Relaxed structures: Cd2Be2S3Te

One point defect at a time was put into Cd2Be2S3Te: S vacancy (next to 1 Be); Cd-on-Be antisite (site 1 of 2). The perfect cell has 32 atoms. Its lattice was held, and the atoms relaxed.

A neutral S vacancy (next to 1 Be) in Cd2Be2S3Te (P3m1), 32-atom cell, relaxed in PBE (GPAW):
{"group": "P3m1", "cell": {"a": 7.806, "c": 13.335}, "sites": [["Be", "1a", 0, 0, 0.4127], ["Be", "1c", "2/3", "1/3", 0.283], ["Be", "3d", 0.1759, 0.3518, 0.2839], ["Be", "3d", 0.5047, 0.0093, 0.4908], ["Cd", "1a", 0, 0, 0.0413], ["Cd", "1b", "1/3", "2/3", 0.705], ["Cd", "3d", 0.0061, 0.503, 0.0449], ["Cd", "3d", 0.2565, 0.1283, 0.7072], ["S", "1a", 0, 0, 0.244], ["S", "1c", "2/3", "1/3", 0.4385], ["S", "3d", 0.0049, 0.5024, 0.2349], ["S", "3d", 0.1658, 0.3315, 0.4399], ["S", "3d", 0.5088, 0.0176, 0.6442], ["Te", "1b", "1/3", "2/3", 0.921], ["Te", "3d", 0.3383, 0.1692, 0.9271]]}

A neutral Cd-on-Be antisite (site 1 of 2) in Cd2Be2S3Te (P3m1), 32-atom cell, relaxed in PBE (GPAW):
{"group": "P3m1", "cell": {"a": 7.806, "c": 13.335}, "sites": [["Be", "1c", "2/3", "1/3", 0.4813], ["Be", "3d", 0.1704, 0.3408, 0.4849], ["Be", "3d", 0.3227, 0.1613, 0.2805], ["Cd", "1a", 0, 0, 0.692], ["Cd", "1b", "1/3", "2/3", 0.2599], ["Cd", "1c", "2/3", "1/3", 0.0509], ["Cd", "3d", 0.1513, 0.3026, 0.0377], ["Cd", "3d", 0.5031, 0.0062, 0.7263], ["S", "1b", "1/3", "2/3", 0.4474], ["S", "1c", "2/3", "1/3", 0.2362], ["S", "1c", "2/3", "1/3", 0.6378], ["S", "3d", 0.1467, 0.2935, 0.225], ["S", "3d", 0.1729, 0.3457, 0.639], ["S", "3d", 0.3328, 0.1664, 0.4375], ["Te", "1a", 0, 0, 0.8986], ["Te", "3d", 0.0016, 0.5008, 0.9345]]}
